Relaxed structures: YScO3

In YScO3, one Sc atom in 8 was replaced by Cr, Co or Re. All runs used one cell of 40 atoms, in which the atoms and the lattice relaxed.

Cr substituting for Sc in YScO3 (Pnma), 1 in 8, spin-polarized, relaxed in HSE06:
40
Lattice="-5.673 -0.0097 -5.3889 5.6758 0.0193 -5.3919 -0.0201 -7.8632 0.0071" pbc="T T T"
O 0.282 -1.897 -10.134
O -1.094 -7.384 -9.159
O -1.105 -4.461 -9.115
Y 0.337 -5.921 -8.225
Y -0.355 -1.935 -8.001
O -3.159 -5.901 -7.394
O 2.498 -5.89 -7.396
O 1.1 -3.359 -7.047
O 1.117 -0.522 -7.048
O -1.754 -3.378 -6.41
O 3.943 -3.385 -6.425
O -1.731 -0.521 -6.429
O 3.985 -0.469 -6.394
O -0.348 -5.897 -6.107
Y -3.219 -1.922 -5.489
Y 2.487 -1.948 -5.492
Sc -0.009 -3.927 -5.387
Sc 0.001 0.005 -5.39
Y -2.504 -5.906 -5.282
Y 3.202 -5.932 -5.285
O 0.33 -1.957 -4.666
O -4.002 -7.385 -4.38
O 1.736 -4.475 -4.364
O 1.714 -7.333 -4.345
O -3.961 -4.468 -4.349
O -1.134 -7.332 -3.726
O -1.118 -4.495 -3.727
O -2.516 -1.964 -3.378
O 3.142 -1.953 -3.38
Y 0.338 -5.918 -2.773
Sc -2.847 -3.936 -2.691
Sc 2.828 -3.922 -2.692
Sc -2.836 -0.005 -2.694
Sc 2.838 0.01 -2.696
Y -0.354 -1.932 -2.549
O 1.087 -3.393 -1.659
O 1.077 -0.47 -1.614
O -0.3 -5.956 -0.64
Sc -0.01 -3.932 0.004
Cr 0 0 0

Cr substituting for Sc in YScO3 (Pnma), 1 in 8, spin-polarized, relaxed in PBEsol:
40
Lattice="-5.664 -0.009 -5.3644 5.6671 0.0211 -5.3677 -0.021 -7.8145 0.0089" pbc="T T T"
O 0.271 -1.882 -10.093
O -1.091 -7.347 -9.113
O -1.101 -4.431 -9.068
Y 0.345 -5.887 -8.192
Y -0.365 -1.921 -7.966
O -3.148 -5.862 -7.356
O 2.496 -5.85 -7.36
O 1.097 -3.333 -7.017
O 1.112 -0.517 -7.021
O -1.753 -3.353 -6.376
O 3.935 -3.362 -6.391
O -1.731 -0.515 -6.394
O 3.977 -0.453 -6.358
O -0.344 -5.859 -6.084
Y -3.226 -1.905 -5.462
Y 2.472 -1.933 -5.468
Sc -0.009 -3.901 -5.362
Sc 0.002 0.006 -5.366
Y -2.49 -5.869 -5.256
Y 3.208 -5.898 -5.261
O 0.327 -1.944 -4.639
O -3.995 -7.35 -4.365
O 1.713 -7.288 -4.329
O -3.953 -4.44 -4.332
O 1.735 -4.45 -4.347
O -1.13 -7.285 -3.703
O -1.115 -4.469 -3.706
O -2.514 -1.952 -3.363
O 3.13 -1.94 -3.367
Y 0.347 -5.882 -2.758
Sc -2.842 -3.912 -2.678
Sc 2.823 -3.897 -2.679
Sc -2.832 -0.005 -2.682
Sc 2.834 0.011 -2.684
Y -0.363 -1.916 -2.532
O 1.083 -3.371 -1.655
O 1.073 -0.455 -1.61
O -0.289 -5.92 -0.63
Sc -0.01 -3.907 0.004
Cr 0 0 0

Cr substituting for Sc in YScO3 (Pnma), 1 in 8, spin-polarized, relaxed in r2SCAN:
40
Lattice="-5.6929 -0.0093 -5.3971 5.6956 0.0187 -5.3999 -0.0195 -7.8593 0.0069" pbc="T T T"
O 0.275 -1.898 -10.154
O -1.094 -7.387 -9.167
O -1.103 -4.451 -9.122
Y 0.345 -5.918 -8.235
Y -0.363 -1.935 -8.017
O -3.163 -5.897 -7.407
O 2.512 -5.887 -7.41
O 1.1 -3.363 -7.063
O 1.116 -0.518 -7.064
O -1.764 -3.382 -6.413
O 3.952 -3.391 -6.428
O -1.741 -0.516 -6.432
O 3.994 -0.462 -6.398
O -0.342 -5.894 -6.115
Y -3.237 -1.921 -5.494
Y 2.488 -1.948 -5.498
Sc -0.008 -3.925 -5.395
Sc 0.001 0.005 -5.398
Y -2.505 -5.902 -5.292
Y 3.22 -5.929 -5.296
O 0.326 -1.956 -4.675
O -4.011 -7.388 -4.392
O 1.724 -7.334 -4.358
O -3.969 -4.459 -4.362
O 1.747 -4.467 -4.377
O -1.133 -7.332 -3.726
O -1.117 -4.487 -3.727
O -2.529 -1.963 -3.38
O 3.146 -1.953 -3.383
Y 0.346 -5.915 -2.773
Sc -2.856 -3.934 -2.695
Sc 2.838 -3.92 -2.696
Sc -2.846 -0.005 -2.699
Sc 2.848 0.009 -2.7
Y -0.362 -1.932 -2.555
O 1.087 -3.399 -1.668
O 1.077 -0.463 -1.623
O -0.292 -5.952 -0.636
Sc -0.01 -3.93 0.003
Cr 0 0 0

Co substituting for Sc in YScO3 (Pnma), 1 in 8, relaxed in HSE06:
40
Lattice="-5.661 -0.0164 -5.3746 5.6646 0.0321 -5.3784 -0.0337 -7.8327 0.0117" pbc="T T T"
O 0.253 -1.846 -10.141
O -1.086 -7.387 -9.159
O -1.101 -4.431 -9.085
Y 0.326 -5.911 -8.225
Y -0.356 -1.909 -7.996
O -3.15 -5.88 -7.381
O 2.484 -5.862 -7.384
O 1.094 -3.325 -7.027
O 1.124 -0.513 -7.025
O -1.768 -3.362 -6.379
O 3.934 -3.371 -6.406
O -1.724 -0.512 -6.418
O 4.004 -0.426 -6.355
O -0.359 -5.873 -6.102
Y -3.234 -1.885 -5.466
Y 2.479 -1.935 -5.47
Sc -0.015 -3.909 -5.371
Sc 0.002 0.008 -5.376
Y -2.509 -5.882 -5.271
Y 3.204 -5.932 -5.275
O 0.329 -1.944 -4.639
O -4.034 -7.391 -4.386
O 1.738 -4.456 -4.362
O 1.694 -7.305 -4.324
O -3.964 -4.446 -4.336
O -1.154 -7.304 -3.716
O -1.124 -4.492 -3.714
O -2.514 -1.955 -3.357
O 3.12 -1.937 -3.36
Y 0.326 -5.908 -2.746
Sc -2.847 -3.925 -2.681
Sc 2.815 -3.9 -2.683
Sc -2.83 -0.008 -2.687
Sc 2.832 0.016 -2.689
Y -0.356 -1.906 -2.516
O 1.071 -3.386 -1.656
O 1.056 -0.43 -1.582
O -0.283 -5.971 -0.601
Sc -0.017 -3.916 0.006
Co 0 0 0

Co substituting for Sc in YScO3 (Pnma), 1 in 8, relaxed in PBEsol:
40
Lattice="-5.6532 -0.0146 -5.3504 5.6565 0.0346 -5.3539 -0.0344 -7.7882 0.0148" pbc="T T T"
O 0.239 -1.835 -10.099
O -1.086 -7.352 -9.107
O -1.097 -4.399 -9.036
Y 0.333 -5.876 -8.192
Y -0.369 -1.897 -7.957
O -3.138 -5.843 -7.343
O 2.478 -5.823 -7.346
O 1.091 -3.3 -6.995
O 1.121 -0.51 -6.997
O 3.925 -3.351 -6.371
O -1.723 -0.508 -6.383
O -1.767 -3.336 -6.345
O 3.993 -0.41 -6.321
O -0.356 -5.837 -6.08
Y -3.241 -1.869 -5.44
Y 2.463 -1.923 -5.446
Sc 0.002 0.01 -5.352
Sc -0.016 -3.884 -5.345
Y 3.21 -5.899 -5.25
Y -2.494 -5.845 -5.244
O 0.325 -1.931 -4.61
O -4.025 -7.359 -4.369
O 1.692 -7.26 -4.306
O -3.956 -4.417 -4.319
O 1.736 -4.432 -4.344
O -1.152 -7.258 -3.693
O -1.122 -4.468 -3.694
O -2.509 -1.945 -3.343
O 3.107 -1.925 -3.346
Y 0.338 -5.871 -2.733
Sc -2.844 -3.901 -2.668
Sc 2.811 -3.877 -2.67
Sc -2.827 -0.007 -2.675
Sc 2.828 0.017 -2.677
Y -0.364 -1.892 -2.498
O 1.066 -3.369 -1.654
O 1.055 -0.416 -1.582
O -0.271 -5.934 -0.591
Sc -0.017 -3.894 0.007
Co 0 0 0

Co substituting for Sc in YScO3 (Pnma), 1 in 8, relaxed in r2SCAN:
40
Lattice="-5.6812 -0.0157 -5.3825 5.6842 0.0313 -5.3856 -0.0328 -7.8316 0.0117" pbc="T T T"
O 0.245 -1.85 -10.16
O -1.088 -7.391 -9.164
O -1.1 -4.421 -9.09
Y 0.334 -5.909 -8.235
Y -0.365 -1.911 -8.01
O -3.153 -5.879 -7.394
O 2.496 -5.86 -7.396
O 1.094 -3.33 -7.042
O 1.124 -0.511 -7.04
O -1.778 -3.367 -6.382
O 3.942 -3.38 -6.408
O -1.734 -0.509 -6.421
O 4.012 -0.422 -6.361
O -0.354 -5.872 -6.111
Y -3.252 -1.887 -5.472
Y 2.479 -1.938 -5.476
Sc -0.015 -3.908 -5.378
Sc 0.001 0.008 -5.384
Y -2.509 -5.878 -5.281
Y 3.222 -5.929 -5.285
O 0.325 -1.944 -4.646
O -4.042 -7.394 -4.396
O 1.748 -4.449 -4.374
O 1.704 -7.307 -4.335
O -3.972 -4.436 -4.348
O -1.154 -7.305 -3.716
O -1.124 -4.486 -3.715
O -2.526 -1.956 -3.361
O 3.123 -1.937 -3.363
Y 0.335 -5.905 -2.747
Sc -2.857 -3.924 -2.685
Sc 2.826 -3.9 -2.687
Sc -2.841 -0.008 -2.691
Sc 2.842 0.016 -2.693
Y -0.363 -1.907 -2.521
O 1.07 -3.395 -1.667
O 1.059 -0.425 -1.593
O -0.275 -5.966 -0.596
Sc -0.016 -3.916 0.006
Co 0 0 0

Re substituting for Sc in YScO3 (Pnma), 1 in 8, spin-polarized, relaxed in HSE06:
40
Lattice="-5.7264 0.0151 -5.3996 5.7218 0.0498 -5.3947 -0.0242 -7.8538 0.0474" pbc="T T T"
O 0.305 -1.869 -10.072
O -1.163 -7.321 -9.084
O -1.123 -4.428 -9.112
Y 0.344 -5.891 -8.225
Y -0.387 -1.919 -7.952
O -3.208 -5.846 -7.362
O 2.497 -5.83 -7.374
O 1.096 -0.471 -7.08
O 1.113 -3.315 -7.021
O -1.763 -3.329 -6.409
O 3.985 -3.309 -6.417
O -1.742 -0.484 -6.434
O 3.906 -0.382 -6.372
O -0.354 -5.859 -6.088
Y -3.24 -1.861 -5.471
Y 2.477 -1.917 -5.481
Sc -0.014 -3.894 -5.373
Sc -0.002 0.032 -5.397
Y -2.505 -5.872 -5.266
Y 3.211 -5.928 -5.276
O 0.326 -1.929 -4.659
O -3.935 -7.407 -4.375
O 1.713 -7.304 -4.313
O -4.014 -4.48 -4.33
O 1.734 -4.46 -4.338
O -1.125 -7.318 -3.666
O -1.142 -4.474 -3.725
O -2.525 -1.959 -3.373
O 3.179 -1.943 -3.385
Y 0.358 -5.87 -2.795
Sc -2.875 -3.919 -2.676
Sc 2.849 -3.902 -2.674
Sc -2.863 0.008 -2.7
Sc 2.861 0.025 -2.697
Y -0.373 -1.898 -2.522
O 1.134 -0.468 -1.663
O 1.094 -3.361 -1.635
O -0.334 -5.92 -0.675
Sc -0.012 -3.927 0.024
Re 0 0 0

Re substituting for Sc in YScO3 (Pnma), 1 in 8, spin-polarized, relaxed in PBEsol:
40
Lattice="-5.7213 0.0207 -5.3678 5.7223 0.0533 -5.369 -0.0229 -7.8035 0.0541" pbc="T T T"
O 0.303 -1.841 -10.016
O -1.117 -4.398 -9.057
O -1.167 -7.285 -9.04
Y 0.361 -5.861 -8.19
Y -0.394 -1.902 -7.904
O -3.197 -5.798 -7.313
O 2.499 -5.783 -7.329
O 1.1 -0.46 -7.05
O 1.117 -3.284 -6.983
O -1.757 -3.302 -6.367
O 3.986 -3.281 -6.374
O -1.734 -0.479 -6.395
O 3.914 -0.359 -6.326
O -0.348 -5.819 -6.058
Y 2.465 -1.898 -5.452
Y -3.241 -1.847 -5.439
Sc 0.001 0.037 -5.368
Sc -0.011 -3.865 -5.341
Y 3.219 -5.883 -5.244
Y -2.487 -5.831 -5.231
O 0.326 -1.911 -4.624
O -3.936 -7.37 -4.357
O 1.712 -7.25 -4.288
O -4.007 -4.448 -4.309
O 1.736 -4.427 -4.316
O -1.139 -4.446 -3.699
O -1.122 -7.27 -3.632
O -2.521 -1.947 -3.354
O 3.175 -1.931 -3.37
Y 0.372 -5.828 -2.779
Sc -2.872 -3.891 -2.657
Sc 2.85 -3.875 -2.657
Sc -2.861 0.01 -2.684
Sc 2.861 0.027 -2.684
Y -0.383 -1.869 -2.493
O 1.095 -3.331 -1.626
O 1.145 -0.444 -1.643
O -0.325 -5.889 -0.667
Sc -0.011 -3.902 0.027
Re 0 0 0

Re substituting for Sc in YScO3 (Pnma), 1 in 8, spin-polarized, relaxed in r2SCAN:
40
Lattice="-5.7494 0.0229 -5.4007 5.7501 0.0493 -5.4016 -0.0186 -7.8475 0.0528" pbc="T T T"
O 0.313 -1.859 -10.077
O -1.163 -7.322 -9.086
O -1.117 -4.413 -9.11
Y 0.36 -5.887 -8.232
Y -0.391 -1.914 -7.959
O -3.207 -5.832 -7.364
O 2.518 -5.82 -7.381
O 1.101 -0.461 -7.094
O 1.12 -3.314 -7.031
O -1.767 -3.329 -6.403
O 4.004 -3.309 -6.411
O -1.747 -0.477 -6.432
O 3.921 -0.365 -6.365
O -0.343 -5.852 -6.088
Y -3.249 -1.862 -5.469
Y 2.482 -1.912 -5.482
Sc -0.009 -3.888 -5.375
Sc 0 0.036 -5.401
Y -2.5 -5.863 -5.268
Y 3.231 -5.914 -5.281
O 0.326 -1.923 -4.661
O -3.939 -7.411 -4.385
O 1.729 -7.298 -4.317
O -4.022 -4.467 -4.339
O 1.749 -4.446 -4.346
O -1.119 -7.314 -3.655
O -1.138 -4.462 -3.718
O -2.536 -1.956 -3.369
O 3.189 -1.944 -3.385
Y 0.374 -5.861 -2.791
Sc -2.884 -3.912 -2.674
Sc 2.866 -3.899 -2.674
Sc -2.875 0.011 -2.7
Sc 2.875 0.025 -2.701
Y -0.378 -1.888 -2.517
O 1.145 -0.453 -1.664
O 1.099 -3.362 -1.64
O -0.331 -5.916 -0.672
Sc -0.009 -3.924 0.026
Re 0 0 0
